Crystal record: CClSb (I4mm)

CClSb was derived from CHN (I4mm) by replacing H by Cl, then replacing N by Sb.

How was it computed?
The geometry is from HSE06+D3 (VASP, 520 eV cutoff) under symmetry constraints. Values from r2SCAN+D3(BJ) (our DFT code) follow a separate relaxation.

Computing times, on virtual CPUs of a shared AMD EPYC server
Method | k-points | One run
HSE06+D3 (VASP) | 4×4×4 | not given
r2SCAN+D3(BJ) (our DFT code) | 7×7×7 | 32 s on 1 CPU
revTPSS (VASP) | 7×7×7 | not given
MVS (VASP) | 7×7×7 | not given
DD-RSH-CAM (VASP) | 4×4×4 | not given
RPA@r2SCAN (VASP) | n/a | not given
HSE06+BSE (VASP) | 9×9×9 | not given
One run is the wall time to compute the 3-atom cell from scratch, at fixed geometry with those k-points, plus any analysis of its bands, orbitals and charges, which differs between methods. One run of DD-RSH-CAM (VASP) leaves out the run for its permittivity. Semilocal runs correct the energies, forces and stresses of HSE06+D3 (VASP) for a coarse k-mesh, and a single run's time leaves them out. The time of a method with +BSE in its name includes its semilocal bands and screening, but not the run whose gap it borrows. The RPA's time for a cell covers about twenty starts of its program, on the primitive cell and several k-meshes, which count as one run.

A machine-learned potential finds that this structure, once disturbed, distorts and gains at least 292 meV per atom. Spin-orbit coupling is left out of the properties listed below, though the crystal holds Sb. The formation energy's elemental references include diamond-cubic C. HSE06+D3 (VASP): In tests on layered crystals, this functional mostly had a layer's own lattice within 1%, but put the layers 2 to 3% too far apart.

Where are the atoms?
The crystal is tetragonal (I4mm). Its primitive cell in JSON:
{"lattice_angstrom": [[-2.8796, -3.7823, -2.8796], [2.8796, -3.7823, 2.8796], [-2.8796, 3.7823, 2.8796]], "species": ["Cl", "C", "Sb"], "fractional": [[0.784, 0.784, 0.0], [0.9989, 0.9989, 0.0], [0.2448, 0.2448, 0.0]]}

What does the calculation predict?
Property | Method and value
Band gap (eV) | HSE06+D3 gives 3.10, r2SCAN+D3(BJ) gives 2.25
Formation energy (eV/atom) | r2SCAN+D3(BJ) gives 1.108
Volume per atom (Å³) | HSE06+D3 gives 41.82, r2SCAN+D3(BJ) gives 36.78
Harmonic-mean electron mass (m_e) | r2SCAN+D3(BJ) gives 0.966

In HSE06+D3 the gap is indirect; the valence edge is mainly Sb p, Cl p and C p; the conduction edge is mainly C p and Sb p. The hybrid DD-RSH-CAM in the program VASP disagrees on the band gap, giving 4.58 eV. MVS in the program VASP disagrees on the harmonic-mean electron mass, giving 1.296 m_e. AFQMC in our DFT code has no result, as its walk didn't settle on one state with a clear sign. Excitons were added by the Bethe-Salpeter equation (HSE06+BSE, in VASP), on r2SCAN bands moved rigidly to the gap of HSE06+D3. In tests, such excitons' binding energies lay 10 to 90% above those of published calculations. The ions are held still. In a polar crystal their screening weakens the real binding, at times severalfold if it is well under 1 eV. HSE06's gap is often 1 to 3 eV too narrow in a wide-gap crystal, and about 1 eV in a thin film, which puts the excitons too low by as much, and an index up to 15% too high. In HSE06+BSE, the lowest direct exciton's binding energy is 2.91 eV and the lowest bright exciton's energy is 2.45 eV. The binding energy counts from the smallest direct gap, and that exciton is dark or weak.

What is known of its stability?
At 0 K, HSE06+D3 finds almost no stiffness against one strain. In r2SCAN+D3(BJ) it is unstable against its elements. The RPA's numerical error is about 5 meV per atom in a crystal with a clear gap and 15 in one without, or at times three times that, so it doesn't resolve smaller differences. In RPA@r2SCAN (VASP), at the HSE06+D3 geometry, this crystal's formation energy from the elements is 1.117 eV/atom.